Relaxed structures: Zr3Ni2Si4

In Zr3Ni2Si4, one Zr atom in 9 (13-fold site) was replaced by Nb, Hf or W. All runs used one cell of 27 atoms, in which the atoms and the lattice relaxed.

Zr3Ni2Si4 (C2/m), relaxed in PBEsol:
{"group": "C2/m", "cell": {"a": 9.613, "b": 3.91, "c": 7.637, "beta": 108.99}, "sites": [["Ni", "4i", 0.1673, 0.5, 0.3305], ["Si", "4i", 0.0971, 0, 0.4181], ["Si", "4i", 0.2197, 0.5, 0.0692], ["Zr", "2a", 0, 0, 0], ["Zr", "4i", 0.1291, 0.5, 0.6931]]}

Zr3Ni2Si4 (C2/m), relaxed in HSE06:
{"group": "C2/m", "cell": {"a": 9.656, "b": 3.913, "c": 7.646, "beta": 108.42}, "sites": [["Ni", "4i", 0.1681, 0.5, 0.333], ["Si", "4i", 0.0961, 0, 0.4187], ["Si", "4i", 0.2194, 0.5, 0.0701], ["Zr", "2a", 0, 0, 0], ["Zr", "4i", 0.1295, 0.5, 0.6938]]}

Zr3Ni2Si4 (C2/m), relaxed in HISS:
{"group": "C2/m", "cell": {"a": 9.63, "b": 3.899, "c": 7.614, "beta": 108.21}, "sites": [["Ni", "4i", 0.1684, 0.5, 0.3335], ["Si", "4i", 0.0957, 0, 0.4186], ["Si", "4i", 0.2196, 0.5, 0.0703], ["Zr", "2a", 0, 0, 0], ["Zr", "4i", 0.1294, 0.5, 0.6938]]}

Nb substituting for Zr (13-fold site) in Zr3Ni2Si4 (C2/m), 1 in 9, relaxed in r2SCAN:
27
Lattice="4.8582 5.8356 0.0013 -4.8582 5.8356 -0.0013 -2.4774 0 7.2192" pbc="T T T"
Zr 0.006 3.899 0.022
Zr -4.853 5.836 0.003
Zr 0.006 7.773 0.022
Si -2.881 3.905 0.529
Si 1.976 5.836 0.493
Si -2.881 7.766 0.529
Zr -1.987 1.925 2.213
Nb -1.974 5.836 2.193
Zr -1.987 9.746 2.213
Ni -4.005 3.882 2.421
Ni 0.819 5.836 2.381
Ni -4.005 7.789 2.421
Si -0.129 3.902 2.989
Si -4.918 5.836 3.016
Si -0.129 7.77 2.989
Si -2.375 3.916 4.185
Si 2.453 5.836 4.215
Si -2.375 7.755 4.185
Ni 1.523 3.868 4.784
Ni -3.322 5.836 4.829
Ni 1.523 7.803 4.784
Zr -0.497 1.939 5.024
Zr -0.498 5.836 4.992
Zr -0.497 9.732 5.024
Si 0.426 3.883 6.713
Si -4.431 5.836 6.748
Si 0.426 7.788 6.713

Nb substituting for Zr (13-fold site) in Zr3Ni2Si4 (C2/m), 1 in 9, relaxed in PBEsol:
27
Lattice="4.8177 5.8267 -0.0179 -4.8177 5.8267 0.0179 -2.4852 0 7.1845" pbc="T T T"
Zr 0.005 3.89 0.018
Zr -4.811 5.827 0.023
Zr 0.005 7.763 0.018
Si -2.859 3.898 0.533
Si 1.956 5.827 0.479
Si -2.859 7.756 0.533
Zr -1.989 1.922 2.212
Nb -1.979 5.827 2.194
Zr -1.989 9.731 2.212
Ni -3.996 3.877 2.409
Ni 0.788 5.827 2.351
Ni -3.996 7.776 2.409
Si -0.138 3.895 2.97
Si -4.89 5.827 3.016
Si -0.138 7.759 2.97
Si -2.372 3.908 4.171
Si 2.418 5.827 4.18
Si -2.372 7.746 4.171
Ni 1.505 3.864 4.763
Ni -3.298 5.827 4.823
Ni 1.505 7.789 4.763
Zr -0.502 1.937 4.99
Zr -0.503 5.827 4.959
Zr -0.502 9.717 4.99
Si 0.396 3.878 6.674
Si -4.42 5.827 6.726
Si 0.396 7.775 6.674

Nb substituting for Zr (13-fold site) in Zr3Ni2Si4 (C2/m), 1 in 9, relaxed in HSE06:
27
Lattice="4.8452 5.821 0.0052 -4.8452 5.821 -0.0052 -2.4649 0 7.2026" pbc="T T T"
Zr 0.005 3.889 0.022
Zr -4.841 5.821 -0.005
Zr 0.005 7.753 0.022
Si -2.876 3.897 0.531
Si 1.967 5.821 0.498
Si -2.876 7.745 0.531
Zr -1.984 1.92 2.207
Nb -1.97 5.821 2.187
Zr -1.984 9.722 2.207
Ni -3.998 3.874 2.414
Ni 0.811 5.821 2.38
Ni -3.998 7.768 2.414
Si -0.128 3.892 2.986
Si -4.906 5.821 3.011
Si -0.128 7.75 2.986
Si -2.362 3.907 4.167
Si 2.454 5.821 4.205
Si -2.362 7.735 4.167
Ni 1.53 3.858 4.775
Ni -3.301 5.821 4.815
Ni 1.53 7.784 4.775
Zr -0.487 1.934 5.015
Zr -0.491 5.821 4.981
Zr -0.487 9.708 5.015
Si 0.433 3.873 6.696
Si -4.41 5.821 6.727
Si 0.433 7.769 6.696

Nb substituting for Zr (13-fold site) in Zr3Ni2Si4 (C2/m), 1 in 9, relaxed in HISS:
27
Lattice="4.8325 5.7969 0.012 -4.8325 5.7969 -0.012 -2.4483 0 7.1789" pbc="T T T"
Zr 0.004 3.874 0.022
Zr 0.004 7.72 0.022
Si -2.867 3.881 0.527
Si 1.964 5.797 0.501
Si -2.867 7.712 0.527
Zr -1.975 1.913 2.198
Nb -1.959 5.797 2.176
Zr -1.975 9.681 2.198
Ni -3.983 3.858 2.402
Ni 0.815 5.797 2.375
Ni -3.983 7.736 2.402
Si -0.122 3.876 2.979
Si -4.886 5.797 2.999
Si -0.122 7.718 2.979
Si -2.351 3.892 4.149
Si -2.351 7.702 4.149
Si 2.453 5.797 4.195
Ni 1.532 3.841 4.764
Ni -3.286 5.797 4.799
Ni 1.532 7.753 4.764
Zr -0.481 1.926 5.001
Zr -0.485 5.797 4.966
Zr -0.481 9.667 5.001
Si 0.439 3.857 6.677
Si -4.392 5.797 6.7
Si 0.439 7.737 6.677
Zr -7.278 5.797 7.166

Hf substituting for Zr (13-fold site) in Zr3Ni2Si4 (C2/m), 1 in 9, relaxed in r2SCAN:
27
Lattice="4.8377 5.8773 0.0097 -4.8377 5.8773 -0.0097 -2.4538 0 7.2522" pbc="T T T"
Zr 0.003 3.914 0.004
Zr -4.835 5.877 -0.002
Zr 0.003 7.841 0.004
Si -2.874 3.923 0.505
Si 1.954 5.877 0.504
Si -2.874 7.832 0.505
Zr -1.997 1.951 2.218
Hf -1.999 5.877 2.224
Zr -1.997 9.803 2.218
Ni -4.009 3.926 2.408
Ni 0.792 5.877 2.4
Ni -4.009 7.828 2.408
Si -0.095 3.914 3.029
Si -4.933 5.877 3.023
Si -0.095 7.841 3.029
Si -2.362 3.918 4.214
Si 2.469 5.877 4.229
Si -2.362 7.837 4.214
Ni 1.563 3.917 4.847
Ni -3.271 5.877 4.828
Ni 1.563 7.838 4.847
Zr -0.46 1.959 5.037
Zr -0.458 5.877 5.028
Zr -0.46 9.795 5.037
Si -4.402 5.877 6.75
Si 0.429 3.918 6.755
Si 0.429 7.836 6.755

Hf substituting for Zr (13-fold site) in Zr3Ni2Si4 (C2/m), 1 in 9, relaxed in PBEsol:
27
Lattice="4.8012 5.8651 -0.0122 -4.8012 5.8651 0.0122 -2.4682 0 7.2171" pbc="T T T"
Zr 0.002 3.905 0.002
Zr -4.799 5.865 0.019
Zr 0.002 7.825 0.002
Si -2.855 3.913 0.511
Si 1.936 5.865 0.49
Si -2.855 7.817 0.511
Zr -1.999 1.947 2.218
Hf -2.001 5.865 2.224
Zr -1.999 9.783 2.218
Ni -4.002 3.918 2.397
Ni 0.765 5.865 2.37
Ni -4.002 7.812 2.397
Si -0.103 3.905 3.011
Si -4.908 5.865 3.026
Si -0.103 7.825 3.011
Si -2.366 3.909 4.2
Si 2.429 5.865 4.191
Si -2.366 7.821 4.2
Ni 1.541 3.91 4.823
Ni -3.256 5.865 4.827
Ni 1.541 7.821 4.823
Zr -0.471 1.955 5.002
Zr -0.47 5.865 4.993
Zr -0.471 9.775 5.002
Si 0.395 3.911 6.712
Si -4.399 5.865 6.728
Si 0.395 7.819 6.712

Hf substituting for Zr (13-fold site) in Zr3Ni2Si4 (C2/m), 1 in 9, relaxed in HSE06:
27
Lattice="4.8239 5.8688 0.0158 -4.8239 5.8688 -0.0158 -2.4378 0 7.2361" pbc="T T T"
Zr 0.002 3.908 0.001
Zr -4.822 5.869 -0.009
Zr 0.002 7.829 0.001
Si -2.872 3.915 0.502
Si 1.943 5.869 0.511
Si -2.872 7.823 0.502
Zr -1.996 1.949 2.211
Hf -1.997 5.869 2.217
Zr -1.996 9.788 2.211
Ni -4.003 3.921 2.404
Ni 0.788 5.869 2.406
Ni -4.003 7.817 2.404
Si -0.096 3.907 3.029
Si -4.925 5.869 3.014
Si -0.096 7.831 3.029
Si -2.343 3.91 4.203
Si 2.479 5.869 4.222
Si -2.343 7.827 4.203
Ni 1.573 3.913 4.835
Ni -3.247 5.869 4.808
Ni 1.573 7.825 4.835
Zr -0.444 1.957 5.027
Zr -0.442 5.869 5.02
Zr -0.444 9.781 5.027
Si 0.441 3.914 6.738
Si -4.377 5.869 6.724
Si 0.441 7.824 6.738

Hf substituting for Zr (13-fold site) in Zr3Ni2Si4 (C2/m), 1 in 9, relaxed in HISS:
27
Lattice="4.8107 5.8468 0.0237 -4.8107 5.8468 -0.0237 -2.4191 0 7.2102" pbc="T T T"
Zr 0.002 3.894 0.002
Zr -4.809 5.847 -0.017
Zr 0.002 7.8 0.002
Si -2.862 3.901 0.498
Si 1.94 5.847 0.514
Si -2.862 7.793 0.498
Zr -1.986 1.942 2.202
Hf -1.987 5.847 2.207
Zr -1.986 9.752 2.202
Ni -3.988 3.906 2.392
Ni 0.79 5.847 2.401
Ni -3.988 7.788 2.392
Si -0.093 3.893 3.019
Si -4.908 5.847 2.996
Si -0.093 7.801 3.019
Si -2.327 3.896 4.186
Si 2.481 5.847 4.214
Si -2.327 7.797 4.186
Ni 1.576 3.898 4.82
Ni -3.231 5.847 4.786
Ni 1.576 7.796 4.82
Zr -0.435 1.949 5.011
Zr -0.433 5.847 5.004
Zr -0.435 9.744 5.011
Si 0.45 3.899 6.717
Si -4.355 5.847 6.696
Si 0.45 7.795 6.717

W substituting for Zr (13-fold site) in Zr3Ni2Si4 (C2/m), 1 in 9, relaxed in r2SCAN:
27
Lattice="4.8737 5.8039 -0.0036 -4.8737 5.8039 0.0036 -2.4931 0 7.1789" pbc="T T T"
Zr 0.014 3.874 0.031
Zr -4.863 5.804 0.019
Zr 0.014 7.734 0.031
Si 1.987 5.804 0.482
Si -2.878 3.896 0.552
Si -2.878 7.712 0.552
Zr -1.983 1.897 2.201
W -1.951 5.804 2.169
Zr -1.983 9.711 2.201
Ni -3.995 3.865 2.433
Ni 0.806 5.804 2.361
Ni -3.995 7.743 2.433
Si -0.157 3.882 2.952
Si -4.946 5.804 3.004
Si -0.157 7.726 2.952
Si -2.378 3.904 4.16
Si 2.448 5.804 4.206
Si -2.378 7.704 4.16
Ni 1.49 3.835 4.72
Ni 1.49 7.772 4.72
Ni -3.352 5.804 4.783
Zr -0.525 1.928 5.008
Zr -0.521 5.804 4.951
Zr -0.525 9.68 5.008
Si 0.428 3.859 6.668
Si -4.431 5.804 6.726
Si 0.428 7.749 6.668

W substituting for Zr (13-fold site) in Zr3Ni2Si4 (C2/m), 1 in 9, relaxed in PBEsol:
27
Lattice="4.8317 5.7988 -0.0214 -4.8317 5.7988 0.0214 -2.4979 0 7.1458" pbc="T T T"
Zr 0.014 3.868 0.024
Zr -4.819 5.799 0.038
Zr 0.014 7.729 0.024
Si 1.964 5.799 0.469
Si -2.856 3.888 0.554
Si -2.856 7.71 0.554
Zr -1.983 1.892 2.2
W -1.957 5.799 2.172
Zr -1.983 9.705 2.2
Ni 0.776 5.799 2.332
Ni -3.982 3.861 2.421
Ni -3.982 7.737 2.421
Si -0.167 3.877 2.932
Si -0.167 7.721 2.932
Si -4.911 5.799 3.004
Si -2.373 3.897 4.151
Si 2.414 5.799 4.173
Si -2.373 7.7 4.151
Ni 1.473 3.835 4.699
Ni 1.473 7.763 4.699
Ni -3.326 5.799 4.782
Zr -0.524 5.799 4.919
Zr -0.529 1.927 4.976
Zr -0.529 9.671 4.976
Si 0.401 3.859 6.63
Si 0.401 7.739 6.63
Si -4.42 5.799 6.705

W substituting for Zr (13-fold site) in Zr3Ni2Si4 (C2/m), 1 in 9, relaxed in HSE06:
27
Lattice="4.8632 5.7869 0.0021 -4.8632 5.7869 -0.0021 -2.4793 0 7.1609" pbc="T T T"
Zr 0.012 3.861 0.031
Zr -4.855 5.787 0.006
Zr 0.012 7.713 0.031
Si 1.978 5.787 0.489
Si -2.876 3.886 0.55
Si -2.876 7.688 0.55
Zr -1.977 1.891 2.194
W -1.946 5.787 2.167
Zr -1.977 9.682 2.194
Ni -3.983 3.855 2.422
Ni 0.801 5.787 2.359
Ni -3.983 7.719 2.422
Si -0.15 3.868 2.948
Si -0.15 7.705 2.948
Si -4.933 5.787 2.994
Si -2.367 3.89 4.144
Si -2.367 7.684 4.144
Si 2.452 5.787 4.2
Ni 1.494 3.824 4.713
Ni 1.494 7.75 4.713
Ni -3.333 5.787 4.766
Zr -0.516 5.787 4.939
Zr -0.517 1.921 4.999
Zr -0.517 9.652 4.999
Si 0.436 3.848 6.652
Si -4.409 5.787 6.702
Si 0.436 7.726 6.652

W substituting for Zr (13-fold site) in Zr3Ni2Si4 (C2/m), 1 in 9, relaxed in HISS:
27
Lattice="4.8499 5.762 0.0089 -4.8499 5.762 -0.0089 -2.4626 0 7.1364" pbc="T T T"
Zr 0.012 3.846 0.032
Zr -4.844 5.762 -0.003
Zr 0.012 7.679 0.032
Si -2.866 3.871 0.547
Si 1.976 5.762 0.493
Si -2.866 7.653 0.547
Zr -1.968 1.885 2.185
W -1.934 5.762 2.155
Zr -1.968 9.639 2.185
Ni -3.968 3.838 2.409
Ni 0.804 5.762 2.355
Ni -3.968 7.686 2.409
Si -0.144 3.852 2.941
Si -0.144 7.672 2.941
Si -4.913 5.762 2.98
Si -2.355 3.875 4.124
Si -2.355 7.649 4.124
Si 2.45 5.762 4.19
Ni 1.496 3.806 4.702
Ni -3.316 5.762 4.748
Ni 1.496 7.718 4.702
Zr -0.511 5.762 4.924
Zr -0.511 1.913 4.984
Zr -0.511 9.611 4.984
Si 0.442 3.831 6.632
Si 0.442 7.693 6.632
Si -4.39 5.762 6.673
